Relaxed structures: AlAs

Films of AlAs with (110) faces were cut to different thicknesses. Each has the bulk's composition, and bare surfaces. The in-plane lattice was held at the bulk's, and all atoms relaxed.

The (110) surface of AlAs (F-43m), 6.1 Å film, relaxed in PBE (VASP):
6
Lattice="5.7323 0 0 0 4.0533 0 0 0 17.0533" pbc="T T F"
As 1.416 0 6.275
Al 2.639 2.027 6.91
Al 0.273 0 8.527
As 4.516 2.027 8.527
Al 2.639 2.027 10.144
As 1.416 0 10.778

The (110) surface of AlAs (F-43m), 10.1 Å film, relaxed in PBE (VASP):
10
Lattice="5.7323 0 0 0 4.0533 0 0 0 21.1067" pbc="T T F"
As 1.371 0 6.279
Al 2.54 2.027 6.996
Al 0.149 0 8.446
As 4.439 2.027 8.531
As 1.517 0 10.553
Al 2.981 2.027 10.553
As 4.439 2.027 12.576
Al 0.149 0 12.661
Al 2.54 2.027 14.111
As 1.371 0 14.828

The (110) surface of AlAs (F-43m), 14.2 Å film, relaxed in PBE (VASP):
14
Lattice="5.7323 0 0 0 4.0533 0 0 0 25.16" pbc="T T F"
As 1.344 0 6.273
Al 2.511 2.027 6.996
Al 0.111 0 8.432
As 4.403 2.027 8.542
As 1.496 0 10.529
Al 2.944 2.027 10.57
Al 0.089 0 12.58
As 4.386 2.027 12.58
As 1.496 0 14.631
Al 2.944 2.027 14.59
As 4.403 2.027 16.617
Al 0.111 0 16.728
Al 2.511 2.027 18.164
As 1.344 0 18.887

The (110) surface of AlAs (F-43m), 18.2 Å film, relaxed in PBE (VASP):
18
Lattice="5.7323 0 0 0 4.0533 0 0 0 29.2133" pbc="T T F"
As 1.328 0 6.271
Al 2.493 2.027 6.997
Al 0.093 0 8.429
As 4.386 2.027 8.545
As 1.48 0 10.524
Al 2.928 2.027 10.574
Al 0.066 0 12.568
As 4.365 2.027 12.59
As 1.491 0 14.607
Al 2.923 2.027 14.607
Al 0.066 0 16.645
As 4.365 2.027 16.624
Al 2.928 2.027 18.639
As 1.48 0 18.689
As 4.386 2.027 20.669
Al 0.093 0 20.784
Al 2.493 2.027 22.216
As 1.328 0 22.942
